Hexagonal Sn3C2Ge from first principles

Sn3C2Ge was modelled from Si3C2Ge (P63mc; itself made from SiC by substitution) by replacing Si by Sn.

The geometry is from PBEsol (VASP, 520 eV cutoff) under symmetry constraints. Values from the machine-learned potential PET-OMat-S follow a separate relaxation.

Computing times, on virtual CPUs of a shared server
Method | k-points | One run
PBEsol (VASP) | 9×9×2 | 1.8 min on 6 CPUs
PET-OMat-S | n/a | under 1 s on 1 CPU
One run is the wall time to compute the 12-atom cell from scratch, at fixed geometry with those k-points, plus any analysis of its bands, orbitals and charges, which differs between methods.

The density of states is a broadened average over interpolated bands, and can be 20% or more from the value at the Fermi level itself. The formation energy's elemental references include diamond-cubic C.

The crystal is hexagonal (P63mc). Its primitive cell in fractional coordinates:
a, b, c = 3.754, 3.754, 19.215 Å; α, β, γ = 90°, 90°, 120°
C 0.3333 0.6667 0.6988
C 0.6667 0.3333 0.1988
C 0.6667 0.3333 0.5505
C 0.3333 0.6667 0.0505
Sn 0.3333 0.6667 0.8128
Sn 0.6667 0.3333 0.3128
Sn 0.6667 0.3333 0.665
Sn 0.3333 0.6667 0.165
Sn 0 0 0.5166
Sn 0 0 0.0166
Ge 0 0 0.8794
Ge 0 0 0.3794

Method | Formation energy (eV/atom) | Volume per atom (Å³) | Bulk modulus (GPa) | Density of states within 0.4 eV of E_F (states/eV per atom)
PBEsol | 0.730 | 19.54 | n/a | 0.20
PET-OMat-S | 0.720 | 20.28 | 74 | n/a

It has no band gap in PBEsol.

At 0 K, PET-OMat-S finds no imaginary vibration in a supercell of 48 atoms. In PBEsol it is unstable against its elements.